Relaxed structures: CdTe

In CdTe, one Cd atom in 16 was replaced by V, Cu or In. All runs used one cell of 32 atoms, in which the atoms and the lattice relaxed.

V substituting for Cd in CdTe (F-43m), 1 in 16, spin-polarized, relaxed in PBEsol (VASP):
{"group": "I-43m", "cell": {"a": 12.97}, "sites": [["Cd", "6b", 0, 0, 0.5], ["Cd", "24g", 0.0001, 0.2487, 0.7513], ["Te", "8c", 0.1187, 0.1187, 0.8813], ["Te", "24g", 0.1249, 0.3743, 0.6257], ["V", "2a", 0, 0, 0]]}

In substituting for Cd in CdTe (F-43m), 1 in 16, spin-polarized, relaxed in PBEsol (VASP):
{"group": "I-43m", "cell": {"a": 13.048}, "sites": [["Cd", "6b", 0, 0, 0.5], ["Cd", "24g", 0.0007, 0.2518, 0.2518], ["In", "2a", 0, 0, 0], ["Te", "8c", 0.1291, 0.1291, 0.8709], ["Te", "24g", 0.1244, 0.1244, 0.3746]]}
